V4Pt5Pd (P4/mmm)

The starting structure is a calculated one from the Alexandria database (agm006112059).

Method
We optimised the atoms and lattice with plane-wave r2SCAN in VASP, keeping the symmetry. For comparison we relaxed it with PBEsol (VASP), the machine-learned potential MACE-MPA-0 and mBEEF (VASP).

Computing times, on virtual CPUs of a shared AMD EPYC server
Method | k-points | One run
r2SCAN (VASP) | 11×11×2 | 3.7 min on 6 CPUs
PBEsol (VASP) | 11×11×2 | 2 min on 6 CPUs
SCAN (VASP) | 11×11×2 | 35 min on 2 CPUs
mBEEF (VASP) | 11×11×2 | 4 min on 4 CPUs
HSE06 (VASP) | 12×12×2 | 1.7 h on 16 CPUs
HSE12s (VASP) | 12×12×2 | 1.7 h on 16 CPUs
MACE-MPA-0 | n/a | under 1 s on 1 CPU
One run is the wall time to compute the 10-atom cell from scratch, at fixed geometry with those k-points, plus any analysis of its bands, orbitals and charges, which differs between methods. HSE06 (VASP) takes its exact exchange from every second k-point along each axis. HSE12s (VASP) takes its exact exchange from every second k-point along each axis.

mBEEF is a meta-GGA that was fitted to molecules, solids and adsorption together. The density of states is a broadened average over interpolated bands, and can be 20% or more from the value at the Fermi level itself. The k-mesh alone can make changes of about 3% in the density of states, so its trend here is hardly resolved.

Structure
data_V4Pt5Pd
_symmetry_space_group_name_H-M 'P4/mmm'
_symmetry_Int_Tables_number 123
_cell_length_a 2.703
_cell_length_b 2.703
_cell_length_c 19.509
_cell_angle_alpha 90
_cell_angle_beta 90
_cell_angle_gamma 90
loop_
_atom_site_label
_atom_site_fract_x
_atom_site_fract_y
_atom_site_fract_z
V1 0 0 0.2026
V2 0 0 0.4008
Pd1 0 0 0
Pt1 0.5 0.5 0.5
Pt2 0.5 0.5 0.1089
Pt3 0.5 0.5 0.3019

Properties
Property | Method and value
Formation energy (eV/atom) | r2SCAN gives −0.557, PBEsol gives −0.527, MACE-MPA-0 gives −0.493, mBEEF gives −0.650
Bulk modulus (GPa) | MACE-MPA-0 gives 228
Density of states within 0.4 eV of E_F (states/eV per atom) | r2SCAN gives 0.75, PBEsol gives 0.81, mBEEF gives 0.69

The hybrid HSE06 in the program VASP disagrees on the density of states within 0.4 eV of E_F, giving 0.46 states/eV per atom.

Stability
At 0 K, PBEsol finds no imaginary vibration at the zone centre.